Computed properties of BaRuBiO6 (P312)

The starting structure is a calculated one from the Alexandria database (agm005076485).

Method
r2SCAN: meta-GGA DFT (our DFT code), gave the structure
HSE06: hybrid DFT (our DFT code), relaxed for itself
PBEsol: plane-wave DFT (our DFT code), relaxed for itself

Computing times, on virtual CPUs of a shared AMD EPYC server
Method | k-points | One run
r2SCAN (our DFT code) | 7×7×6 | 1.7 min on 1 CPU
PBEsol (our DFT code) | 7×7×6 | 68 s on 1 CPU
SCAN (VASP) | 7×7×6 | not given
MS-B86bl (VASP) | 7×7×6 | not given
HSE06 (our DFT code) | 3×3×3 | 75 s on 1 CPU
PBEsol+DMFT (w2dynamics) | 8×8×6 | not given
One run is the wall time to compute the 9-atom cell from scratch, at fixed geometry with those k-points, plus any analysis of its bands, orbitals and charges, which differs between methods. Semilocal runs correct the energies, forces and stresses of HSE06 (our DFT code) for a coarse k-mesh, and a single run's time leaves them out. DMFT's k-points and times are for primitive cells, which can have fewer atoms, and one run covers its bands and all the iterations of its loop.

Spin-orbit coupling is left out of the properties listed below, though the crystal holds Bi. The HSE06 k-mesh is coarse, which can put its gap about 0.05 eV off. Bulk BaRuBiO6 was computed with parallel spins. At its relaxed geometry under PBEsol, the lower of two antiparallel starts ends within 15 meV per magnetic atom, so the true order is left open. That test may not hold for r2SCAN, which finds much larger moments.

Structure
data_BaRuBiO6
_symmetry_space_group_name_H-M 'P312'
_symmetry_Int_Tables_number 149
_cell_length_a 5.429
_cell_length_b 5.429
_cell_length_c 5.742
_cell_angle_alpha 90
_cell_angle_beta 90
_cell_angle_gamma 120
loop_
_atom_site_label
_atom_site_fract_x
_atom_site_fract_y
_atom_site_fract_z
O1 0.631 0.0231 0.3035
Ru1 0.6667 0.3333 0.5
Ba1 0 0 0
Bi1 0.3333 0.6667 0.5

Properties
Property | Method and value
Band gap (eV) | r2SCAN gives 0.13, HSE06 gives 1.36, PBEsol gives 0.00
Formation energy (eV/atom) | r2SCAN gives −1.564, HSE06 gives −1.396
Spin moment per atom (μB) | r2SCAN gives 0.33, HSE06 gives 0.33, PBEsol gives 0.11
Volume per atom (Å³) | r2SCAN gives 16.29, HSE06 gives 16.11

The r2SCAN gap is so narrow that the bands may be crossed or inverted. Dynamical mean-field theory (PBEsol+DMFT in w2dynamics; U = 4.8 eV and J = 0.62 eV on Ru d; a static U of 8 eV on O p) describes the paramagnet at 600 K. Such results depend on U and J, and a gap is typically 0.6 eV off. The paramagnet is an insulator, whose states are 46% Ru d just below the gap and 65% just above. It has a gap of about 0.7 eV and unscreened d moments of up to 2.2 μB.

Stability
At 0 K, r2SCAN finds no imaginary vibration at the zone centre.